Crystal record: TaMo2O8 (P-3m1)

This crystal was derived from WMo2O8 (P-3m1) by replacing W by Ta.

Method
VASP relaxed the cell in r2SCAN+rVV10, with PBE PAW potentials (O, Mo_sv, Ta_pv), a 520 eV cutoff, Gaussian smearing of 0.1 eV. That geometry also served for the hybrid HSE06 (VASP). A copy was also relaxed with rev-vdW-DF2 (VASP).

Computing times, on virtual CPUs of a shared AMD EPYC server
Method | k-points | One run
r2SCAN+rVV10 (VASP) | 6×6×5 | 3 min on 2 CPUs
rev-vdW-DF2 (VASP) | 6×6×5 | 2.4 min on 1 CPU
mTASK (VASP) | 6×6×5 | 3.3 min on 1 CPU
LAK (VASP) | 6×6×5 | 5.4 min on 1 CPU
HSE06 (VASP) | 6×6×6 | 15 min on 16 CPUs
One run is the wall time to compute the 11-atom cell from scratch, at fixed geometry with those k-points, plus any analysis of its bands, orbitals and charges, which differs between methods. HSE06 (VASP) takes its exact exchange from every second k-point along each axis.

A machine-learned potential finds that this structure, once disturbed, distorts and gains at least 45 meV per atom. Optical values are for the mean permittivity over polarisations, from direct transitions, broadened by 0.1 eV or more, and lack excitons, local fields and phonons. They have a k-mesh of their own (8×8×8), which can leave them a few per cent off. Free electrons have Gaussian fillings of 0.2 eV here, and an assumed damping of 0.1 eV. In tests on transparent crystals, the index at 589 nm was typically 11% too high in PBEsol and 6% too high in r2SCAN. In tests on known metals, the reflectance of orange or red light was typically 5 points off, but up to 30 in coloured ones such as copper and gold. In tests on known crystals, the index and extinction at 193 nm were typically 0.1 off, and at times 0.6. HSE06 tends to make a metal's bands too wide and its moments too large, so a GGA is often nearer to measurement. The density of states is a broadened average over interpolated bands, and can be 20% or more from the value at the Fermi level itself.

Structure
The crystal is trigonal, P-3m1 (No. 164), with a = 5.745 Å, c = 5.861 Å. Its sites are O 2d (2/3, 1/3, 0.407), 6i (0.1633, 0.3265, 0.192); Mo 2d (1/3, 2/3, 0.301); Ta 1a (0, 0, 0).

Properties
Property | r2SCAN+rVV10 | HSE06 | rev-vdW-DF2
Formation energy (eV/atom) | −2.377 | n/a | −2.335
Volume per atom (Å³) | 15.23 | n/a | 15.84
Reflectance at 589 nm (%) | 5.3 | n/a | 7.5
Refractive index at 589 nm | 1.54 | n/a | 1.75
Extinction coefficient at 193 nm | 1.15 | n/a | 1.17
Density of states within 0.4 eV of E_F (states/eV per atom) | 0.28 | 0.22 | 0.28

It has no band gap in r2SCAN+rVV10, and the states at the Fermi level are mainly Mo d and Ta d. It has none in HSE06 either.